Relaxed structures: HfSiO4

Shear strain was applied to HfSiO4 between [100] and [001]. The strain is the decrease of the right angle between them, in hundredths of a radian. Only the atoms relaxed in the strained cells.

HfSiO4 (I41/amd), +1.12% shear strain between [100] and [001], relaxed in PBE:
{"group": "C2/m", "cell": {"a": 8.913, "b": 6.646, "c": 6.014, "beta": 131.79}, "sites": [["Hf", "4i", 0.2498, 0.5, 0.8748], ["O", "4i", 0.0656, 0.5, 0.3717], ["O", "4i", 0.066, 0, 0.2601], ["O", "8j", 0.2492, 0.1842, 0.8053], ["Si", "4i", 0.249, 0, 0.624]]}

HfSiO4 (I41/amd), +2.25% shear strain between [100] and [001], relaxed in PBE:
{"group": "C2/m", "cell": {"a": 8.863, "b": 6.646, "c": 6.014, "beta": 131.44}, "sites": [["Hf", "4i", 0.2496, 0.5, 0.8746], ["O", "4i", 0.0653, 0.5, 0.3715], ["O", "4i", 0.0663, 0, 0.2605], ["O", "8j", 0.2484, 0.1842, 0.8045], ["Si", "4i", 0.2479, 0, 0.623]]}

HfSiO4 (I41/amd), +3.38% shear strain between [100] and [001], relaxed in PBE:
{"group": "C2/m", "cell": {"a": 8.812, "b": 6.646, "c": 6.015, "beta": 131.08}, "sites": [["Hf", "4i", 0.2493, 0.5, 0.8746], ["O", "4i", 0.0651, 0.5, 0.3713], ["O", "4i", 0.0665, 0, 0.2609], ["O", "8j", 0.2476, 0.1842, 0.8037], ["Si", "4i", 0.2469, 0, 0.622]]}
